Relaxed structures: InGaSeTe

One point defect at a time was put into InGaSeTe: Ga vacancy (next to 1 In and 3 Se); In vacancy (next to 1 Ga and 3 Te). The perfect cell has 32 atoms. Its lattice was held, and the atoms relaxed.

InGaSeTe (R3m), relaxed in r2SCAN+D3(BJ) (VASP):
{"group": "R3m", "cell": {"a": 4.043, "c": 50.738}, "sites": [["Ga", "3a", 0, 0, 0.444], ["Ga", "3a", 0, 0, 0.9999], ["In", "3a", 0, 0, 0.4956], ["In", "3a", 0, 0, 0.9486], ["Se", "3a", 0, 0, 0.0903], ["Se", "3a", 0, 0, 0.1869], ["Te", "3a", 0, 0, 0.5853], ["Te", "3a", 0, 0, 0.6916]]}

InGaSeTe (R3m), relaxed in rev-vdW-DF2 (VASP):
{"group": "R3m", "cell": {"a": 4.084, "c": 50.279}, "sites": [["Ga", "3a", 0, 0, 0.0003], ["Ga", "3a", 0, 0, 0.4435], ["In", "3a", 0, 0, 0.4961], ["In", "3a", 0, 0, 0.9482], ["Se", "3a", 0, 0, 0.0892], ["Se", "3a", 0, 0, 0.188], ["Te", "3a", 0, 0, 0.5843], ["Te", "3a", 0, 0, 0.6927]]}

A neutral Ga vacancy (next to 1 In and 3 Se) in InGaSeTe (R3m), 32-atom cell, spin-polarized, relaxed in r2SCAN+D3(BJ) (VASP):
{"group": "R3m", "cell": {"a": 8.086, "c": 50.738}, "sites": [["Ga", "3a", 0, 0, 0.4985], ["Ga", "9b", 0.0003, 0.5002, 0.4989], ["Ga", "9b", 0.169, 0.338, 0.3888], ["In", "3a", 0, 0, 0.0263], ["In", "3a", 0, 0, 0.5499], ["In", "9b", 0.0015, 0.5007, 0.5504], ["In", "9b", 0.004, 0.502, 0.0038], ["Se", "3a", 0, 0, 0.3115], ["Se", "3a", 0, 0, 0.4086], ["Se", "9b", 0.1748, 0.3497, 0.7362], ["Se", "9b", 0.185, 0.37, 0.6537], ["Te", "3a", 0, 0, 0.8068], ["Te", "3a", 0, 0, 0.9146], ["Te", "9b", 0.0007, 0.5003, 0.807], ["Te", "9b", 0.1673, 0.3346, 0.2474]]}

A neutral Ga vacancy (next to 1 In and 3 Se) in InGaSeTe (R3m), 32-atom cell, spin-polarized, relaxed in rev-vdW-DF2 (VASP):
{"group": "R3m", "cell": {"a": 8.167, "c": 50.279}, "sites": [["Ga", "3a", 0, 0, 0.4979], ["Ga", "9b", 0.0006, 0.5003, 0.4984], ["Ga", "9b", 0.1701, 0.3402, 0.3892], ["In", "3a", 0, 0, 0.0265], ["In", "3a", 0, 0, 0.5503], ["In", "9b", 0.0014, 0.5007, 0.551], ["In", "9b", 0.0015, 0.5008, 0.0032], ["Se", "3a", 0, 0, 0.3107], ["Se", "3a", 0, 0, 0.4093], ["Se", "9b", 0.1748, 0.3495, 0.7376], ["Se", "9b", 0.1853, 0.3706, 0.6522], ["Te", "3a", 0, 0, 0.8057], ["Te", "3a", 0, 0, 0.9159], ["Te", "9b", 0.001, 0.5005, 0.8058], ["Te", "9b", 0.1676, 0.3352, 0.2486]]}

A neutral In vacancy (next to 1 Ga and 3 Te) in InGaSeTe (R3m), 32-atom cell, spin-polarized, relaxed in r2SCAN+D3(BJ) (VASP):
{"group": "R3m", "cell": {"a": 8.086, "c": 50.738}, "sites": [["Ga", "3a", 0, 0, 0.0134], ["Ga", "3a", 0, 0, 0.5556], ["Ga", "9b", 0.0009, 0.5005, 0.5559], ["Ga", "9b", 0.0111, 0.5055, 0.0001], ["In", "3a", 0, 0, 0.5038], ["In", "9b", 0.0012, 0.5006, 0.504], ["In", "9b", 0.0116, 0.5058, 0.0512], ["Se", "3a", 0, 0, 0.8122], ["Se", "3a", 0, 0, 0.9099], ["Se", "9b", 0.0012, 0.5006, 0.8127], ["Se", "9b", 0.1674, 0.3347, 0.2429], ["Te", "3a", 0, 0, 0.3058], ["Te", "3a", 0, 0, 0.4174], ["Te", "9b", 0.1756, 0.3511, 0.6472], ["Te", "9b", 0.1895, 0.3789, 0.7396]]}

A neutral In vacancy (next to 1 Ga and 3 Te) in InGaSeTe (R3m), 32-atom cell, spin-polarized, relaxed in rev-vdW-DF2 (VASP):
{"group": "R3m", "cell": {"a": 8.167, "c": 50.279}, "sites": [["Ga", "3a", 0, 0, 0.0172], ["Ga", "3a", 0, 0, 0.5559], ["Ga", "9b", 0.001, 0.5005, 0.5562], ["Ga", "9b", 0.0066, 0.5033, 0.9992], ["In", "3a", 0, 0, 0.5032], ["In", "9b", 0.0017, 0.5008, 0.5033], ["In", "9b", 0.0106, 0.5053, 0.0513], ["Se", "3a", 0, 0, 0.8107], ["Se", "3a", 0, 0, 0.911], ["Se", "9b", 0.0013, 0.5006, 0.8114], ["Se", "9b", 0.1674, 0.3348, 0.2439], ["Te", "3a", 0, 0, 0.3052], ["Te", "3a", 0, 0, 0.418], ["Te", "9b", 0.1786, 0.3572, 0.6466], ["Te", "9b", 0.1902, 0.3803, 0.7406]]}
